Relaxed structures: AgGaSn2O6

One point defect at a time was put into AgGaSn2O6: Ga-on-Ag antisite; Sn interstitial. The perfect cell has 40 atoms. Its lattice was held, and the atoms relaxed.

A neutral Ga-on-Ag antisite in AgGaSn2O6 (R3), 40-atom cell, relaxed in PBE (VASP):
{"group": "R3", "cell": {"a": 10.97, "c": 14.235}, "sites": [["Ag", "9b", 0.0035, 0.5017, 0.3881], ["Ga", "3a", 0, 0, 0.3631], ["Ga", "3a", 0, 0, 0.6436], ["Ga", "9b", 0.0017, 0.5028, 0.6413], ["O", "9b", 0.0008, 0.3247, 0.9054], ["O", "9b", 0.0015, 0.8229, 0.9085], ["O", "9b", 0.0107, 0.8442, 0.5778], ["O", "9b", 0.0444, 0.6842, 0.0832], ["O", "9b", 0.0476, 0.1922, 0.0789], ["O", "9b", 0.154, 0.1468, 0.25], ["O", "9b", 0.1544, 0.0338, 0.7476], ["O", "9b", 0.1657, 0.4893, 0.0782], ["Sn", "3a", 0, 0, 0.14], ["Sn", "3a", 0, 0, 0.8514], ["Sn", "9b", 0.0029, 0.5024, 0.153], ["Sn", "9b", 0.1653, 0.8309, 0.1886]]}

A neutral Sn interstitial in AgGaSn2O6 (R3), 40-atom cell, relaxed in PBE (VASP):
41
Lattice="-5.4849 3.1667 -4.7449 0 6.3334 4.7449 5.4849 3.1667 -4.7449" pbc="T T T"
Sn -0.265 5.992 -6.948
O -2.293 5.769 -6.434
O -0.808 8.197 -6.264
O 1.625 6.14 -5.851
O -0.511 4.274 -5.631
Ga -2.353 4.407 -5.113
Ga 2.484 4.581 -5.133
Ga -0.116 9.574 -5.063
Ag -0.181 6.313 -3.826
O 3.792 3.87 -3.735
O 1.018 8.245 -3.688
O 1.212 4.463 -3.624
O -1.592 9.042 -3.562
O -1.925 3.512 -3.464
O -2.457 6.106 -3.526
O 3.142 6.286 -3.516
O 0.294 10.807 -3.513
O -4.495 4.031 -3.318
Sn -0.113 3.269 -2.535
Sn 2.758 7.97 -2.535
Sn -2.847 7.862 -2.429
Sn -0.002 9.174 -2.173
Sn 2.606 4.809 -2.08
Sn -2.995 4.659 -2.007
O -1.163 1.687 -1.283
O -1.076 4.833 -1.273
O -3.87 6.42 -1.271
O 1.561 6.596 -1.321
O 4.483 7.917 -1.251
O 1.906 9.39 -1.338
O -1.11 7.727 -1.228
O -3.581 9.458 -1.173
Ag 1.329 3.624 -0.284
Ga -0.139 6.321 -0.294
Ag 2.714 7.88 0.791
Sn -0.408 2.363 0.938
Ag -2.954 7.842 0.906
O -1.513 6.104 1.187
O 0.454 7.867 1.245
O 0.979 5.287 1.256
Sn -0.032 6.433 2.691
